Crystal record: Ti5Ni2PdSi8 (Pm)

This crystal was derived from Ti5Pd3Si8 (Pm; itself made from TiSi by substitution) by replacing 66.7% of the Pd by Ni in an ordered pattern.

How was it computed?
VASP relaxed the cell in PBEsol, with PBE PAW potentials (Si, Ti_sv, Ni, Pd), a 450 eV cutoff, Gaussian smearing of 0.1 eV. A copy was also relaxed with the machine-learned potential MACE-MPA-0.

Computing times, on virtual CPUs of a shared server
Method | k-points | One run
PBEsol (VASP) | 5×8×3 | 3.1 min on 4 CPUs
MACE-MPA-0 | n/a | under 1 s on 1 CPU
One run is the wall time to compute the 16-atom cell from scratch, at fixed geometry with those k-points, plus any analysis of its bands, orbitals and charges, which differs between methods.

The density of states is a broadened average over interpolated bands, and can be 20% or more from the value at the Fermi level itself. The properties listed below are for a state with no moment on Ni.

Where are the atoms?
The crystal is monoclinic (Pm). Its primitive cell in fractional coordinates:
a, b, c = 6.248, 3.685, 9.66 Å; α, β, γ = 90°, 94.92°, 90°
Si 0.5469 0 0.5705
Si 0.4579 0.5 0.9306
Si 0.0075 0.5 0.8417
Si 0.0568 0 0.685
Si 0.5507 0 0.0921
Si 0.4491 0.5 0.4169
Si 0.9007 0.5 0.3162
Si 0.0108 0 0.1678
Ti 0.6958 0 0.8215
Ti 0.3415 0.5 0.6757
Ti 0.8294 0.5 0.5744
Ti 0.2855 0.5 0.1728
Ti 0.143 0 0.4334
Ni 0.2387 0 0.9103
Ni 0.662 0 0.3387
Pd 0.8237 0.5 0.0524

What is known of its stability?
At 0 K, MACE-MPA-0 finds a vibration that is very soft or unstable. Its PBEsol energy of mixing from Ti5Pd3Si8 and Ti5Ni3Si8 in the Pm structure is +24 meV/atom.

What does the calculation predict?
Formation energy (eV/atom): PBEsol gives −0.614, MACE-MPA-0 gives −0.526
Volume per atom (Å³): PBEsol gives 13.85, MACE-MPA-0 gives 14.16
Bulk modulus (GPa): MACE-MPA-0 gives 123
Density of states within 0.4 eV of E_F (states/eV per atom): PBEsol gives 0.45

It has no band gap in PBEsol, and the states at the Fermi level are mainly Ti d.